CsLuTi2O6 (P4/mmm)

This crystal was built from CsLaTi2O6 (P4/mmm; itself made from BaTiO3 by substitution) by replacing La by Nd, then replacing Nd by Lu.

VASP relaxed the cell in PBE, with PBE PAW potentials (O, Ti_sv, Cs_sv, Lu_3), a 520 eV cutoff, Gaussian smearing of 0.02 eV. A copy was also relaxed with the machine-learned potential MACE-MPA-0.

Computing times, on virtual CPUs of a shared server
Method | k-points | One run
PBE (VASP) | 6×6×3 | 94 s on 2 CPUs
MACE-MPA-0 | n/a | under 1 s on 1 CPU
One run is the wall time to compute the 10-atom cell from scratch, at fixed geometry with those k-points, plus any analysis of its bands, orbitals and charges, which differs between methods.

A machine-learned potential finds that this structure, once disturbed, distorts and gains at least 186 meV per atom. In a related crystal, the band gap still moved on a denser k-mesh. PBE (VASP): With the Lu_3 pseudopotential, Lu's bonds to O and F come out up to about 1% shorter than in all-electron runs with the same functional, and volumes up to 4% smaller.

Method | Band gap (eV) | Formation energy (eV/atom) | Volume per atom (Å³) | Bulk modulus (GPa)
PBE | 1.48 | −2.809 | 12.33 | n/a
MACE-MPA-0 | n/a | −2.952 | 12.29 | 179

In PBE the gap is indirect; the valence edge is mainly O p; the conduction edge is mainly Ti d.

At 0 K, MACE-MPA-0 finds it unstable, with imaginary vibration at the zone centre (down to 200i cm⁻¹).

data_CsLuTi2O6
_symmetry_space_group_name_H-M 'P4/mmm'
_symmetry_Int_Tables_number 123
_cell_length_a 3.984
_cell_length_b 3.984
_cell_length_c 7.769
_cell_angle_alpha 90
_cell_angle_beta 90
_cell_angle_gamma 90
loop_
_atom_site_label
_atom_site_fract_x
_atom_site_fract_y
_atom_site_fract_z
O1 0 0 0
O2 0 0.5 0.2955
O3 0 0 0.5
Ti1 0 0 0.2579
Cs1 0.5 0.5 0
Lu1 0.5 0.5 0.5

Ti has 6 O at 1.88 to 2.01 Å.